Relaxed structures: BaMg4Ge2Si

One point defect at a time was put into BaMg4Ge2Si: Si vacancy; Ge vacancy; Ge interstitial. The perfect cell has 32 atoms. Its lattice was held, and the atoms relaxed.

BaMg4Ge2Si (P4/mmm), relaxed in r2SCAN:
{"group": "P4/mmm", "cell": {"a": 4.622, "c": 8.713}, "sites": [["Ba", "1a", 0, 0, 0], ["Ge", "2h", 0.5, 0.5, 0.1484], ["Mg", "4i", 0, 0.5, 0.32], ["Si", "1b", 0, 0, 0.5]]}

BaMg4Ge2Si (P4/mmm), relaxed in r2SCAN+SOC:
{"group": "P4/mmm", "cell": {"a": 4.622, "c": 8.714}, "sites": [["Ba", "1a", 0, 0, 0], ["Ge", "2h", 0.5, 0.5, 0.1484], ["Mg", "4i", 0, 0.5, 0.32], ["Si", "1b", 0, 0, 0.5]]}

A neutral Si vacancy in BaMg4Ge2Si (P4/mmm), 32-atom cell, relaxed in r2SCAN:
{"group": "I4/mmm", "cell": {"a": 9.244, "c": 17.426}, "sites": [["Ba", "4d", 0, 0.5, 0.25], ["Ba", "4e", 0, 0, 0.252], ["Ge", "16m", 0.2491, 0.2491, 0.1752], ["Mg", "16n", 0, 0.248, 0.0886], ["Mg", "16n", 0, 0.2515, 0.4112], ["Si", "2b", 0, 0, 0.5], ["Si", "4c", 0, 0.5, 0]]}

A neutral Si vacancy in BaMg4Ge2Si (P4/mmm), 32-atom cell, relaxed in PBEsol:
{"group": "I4/mmm", "cell": {"a": 9.198, "c": 17.303}, "sites": [["Ba", "4d", 0, 0.5, 0.25], ["Ba", "4e", 0, 0, 0.2522], ["Ge", "16m", 0.2492, 0.2492, 0.1761], ["Mg", "16n", 0, 0.2471, 0.0888], ["Mg", "16n", 0, 0.2516, 0.4109], ["Si", "2b", 0, 0, 0.5], ["Si", "4c", 0, 0.5, 0]]}

A neutral Si vacancy in BaMg4Ge2Si (P4/mmm), 32-atom cell, relaxed in r2SCAN+SOC:
{"group": "I4/mmm", "cell": {"a": 9.243, "c": 17.428}, "sites": [["Ba", "4d", 0, 0.5, 0.25], ["Ba", "4e", 0, 0, 0.252], ["Ge", "16m", 0.2491, 0.2491, 0.1752], ["Mg", "16n", 0, 0.248, 0.0886], ["Mg", "16n", 0, 0.2516, 0.4111], ["Si", "2b", 0, 0, 0.5], ["Si", "4c", 0, 0.5, 0]]}

A neutral Ge vacancy in BaMg4Ge2Si (P4/mmm), 32-atom cell, relaxed in r2SCAN:
{"group": "I4mm", "cell": {"a": 9.244, "c": 17.426}, "sites": [["Ba", "8c", 0.2492, 0.2492, 0.7484], ["Ge", "2a", 0, 0, 0.1765], ["Ge", "2a", 0, 0, 0.3243], ["Ge", "2a", 0, 0, 0.6772], ["Ge", "4b", 0, 0.5, 0.175], ["Ge", "4b", 0, 0.5, 0.3233], ["Mg", "8d", 0, 0.243, 0.5891], ["Mg", "8d", 0, 0.2464, 0.9139], ["Mg", "8d", 0, 0.2506, 0.4095], ["Mg", "8d", 0, 0.2513, 0.0904], ["Si", "8c", 0.2489, 0.2489, 0.9993]]}

A neutral Ge vacancy in BaMg4Ge2Si (P4/mmm), 32-atom cell, relaxed in PBEsol:
{"group": "I4mm", "cell": {"a": 9.198, "c": 17.303}, "sites": [["Ba", "8c", 0.2484, 0.2484, 0.7481], ["Ge", "2a", 0, 0, 0.1842], ["Ge", "2a", 0, 0, 0.6766], ["Ge", "2a", 0, 0, 0.8236], ["Ge", "4b", 0, 0.5, 0.1757], ["Ge", "4b", 0, 0.5, 0.3224], ["Mg", "8d", 0, 0.2425, 0.0907], ["Mg", "8d", 0, 0.2458, 0.4117], ["Mg", "8d", 0, 0.2508, 0.9099], ["Mg", "8d", 0, 0.2516, 0.5895], ["Si", "8c", 0.2492, 0.2492, 0.4992]]}

A neutral Ge vacancy in BaMg4Ge2Si (P4/mmm), 32-atom cell, relaxed in r2SCAN+SOC:
{"group": "I4mm", "cell": {"a": 9.243, "c": 17.428}, "sites": [["Ba", "8c", 0.2494, 0.2494, 0.2484], ["Ge", "2a", 0, 0, 0.1772], ["Ge", "2a", 0, 0, 0.6764], ["Ge", "2a", 0, 0, 0.8243], ["Ge", "4b", 0, 0.5, 0.175], ["Ge", "4b", 0, 0.5, 0.3234], ["Mg", "8d", 0, 0.243, 0.0891], ["Mg", "8d", 0, 0.2464, 0.4139], ["Mg", "8d", 0, 0.2506, 0.9095], ["Mg", "8d", 0, 0.2513, 0.5904], ["Si", "8c", 0.2489, 0.2489, 0.4992]]}

A neutral Ge interstitial in BaMg4Ge2Si (P4/mmm), 32-atom cell, relaxed in r2SCAN:
{"group": "Fmm2", "cell": {"a": 13.072, "b": 17.426, "c": 13.072}, "sites": [["Ba", "8b", 0.25, 0.25, 0.0098], ["Ba", "8c", 0, 0.2481, 0.2573], ["Ge", "4a", 0, 0, 0.2586], ["Ge", "8c", 0, 0.1714, 0.511], ["Ge", "8c", 0, 0.1779, 0.0045], ["Ge", "16e", 0.2458, 0.176, 0.2563], ["Mg", "16e", 0.1217, 0.0891, 0.1287], ["Mg", "16e", 0.1229, 0.0888, 0.3853], ["Mg", "16e", 0.1244, 0.0891, 0.6359], ["Mg", "16e", 0.1322, 0.0951, 0.8826], ["Si", "4a", 0, 0, 0.7731], ["Si", "4a", 0, 0, 0.9778], ["Si", "8d", 0.2469, 0, 0.5102]]}

A neutral Ge interstitial in BaMg4Ge2Si (P4/mmm), 32-atom cell, relaxed in PBEsol:
{"group": "Fmm2", "cell": {"a": 13.008, "b": 17.303, "c": 13.008}, "sites": [["Ba", "8b", 0.25, 0.25, 0.4907], ["Ba", "8c", 0, 0.2485, 0.2429], ["Ge", "4a", 0, 0, 0.2416], ["Ge", "8c", 0, 0.1729, 0.9895], ["Ge", "8c", 0, 0.1781, 0.4952], ["Ge", "16e", 0.246, 0.1769, 0.2439], ["Mg", "16e", 0.1225, 0.0901, 0.37], ["Mg", "16e", 0.1235, 0.0891, 0.1146], ["Mg", "16e", 0.1242, 0.0889, 0.8647], ["Mg", "16e", 0.1315, 0.095, 0.6184], ["Si", "4a", 0, 0, 0.5163], ["Si", "4a", 0, 0, 0.7285], ["Si", "8d", 0.2494, 0, 0.9903]]}

A neutral Ge interstitial in BaMg4Ge2Si (P4/mmm), 32-atom cell, relaxed in r2SCAN+SOC:
{"group": "Fmm2", "cell": {"a": 13.072, "b": 17.428, "c": 13.072}, "sites": [["Ba", "8b", 0.25, 0.25, 0.4901], ["Ba", "8c", 0, 0.2481, 0.2427], ["Ge", "4a", 0, 0, 0.2413], ["Ge", "8c", 0, 0.1714, 0.9889], ["Ge", "8c", 0, 0.1779, 0.4955], ["Ge", "16e", 0.2457, 0.176, 0.2438], ["Mg", "16e", 0.1216, 0.0891, 0.3713], ["Mg", "16e", 0.1229, 0.0888, 0.1147], ["Mg", "16e", 0.1244, 0.0891, 0.8641], ["Mg", "16e", 0.1323, 0.0951, 0.6174], ["Si", "4a", 0, 0, 0.5228], ["Si", "4a", 0, 0, 0.7268], ["Si", "8d", 0.2468, 0, 0.9897]]}
